Relaxed structures: Re3ZrS4Te4

In Re3ZrS4Te4, every Zr atom was replaced by Hf or Pt. Each began in the structure of Re3ZrS4Te4, and the atoms and the lattice relaxed within its symmetry.

Re3HfS4Te4 (R3m), relaxed in PBEsol (GPAW):
{"group": "R3m", "cell": {"a": 6.958, "c": 19.092}, "sites": [["Hf", "3a", 0, 0, 0.0973], ["Re", "9b", 0.0706, 0.5353, 0.6315], ["S", "3a", 0, 0, 0.8749], ["S", "9b", 0.0212, 0.5106, 0.371], ["Te", "3a", 0, 0, 0.3685], ["Te", "9b", 0.0003, 0.5002, 0.8839]]}
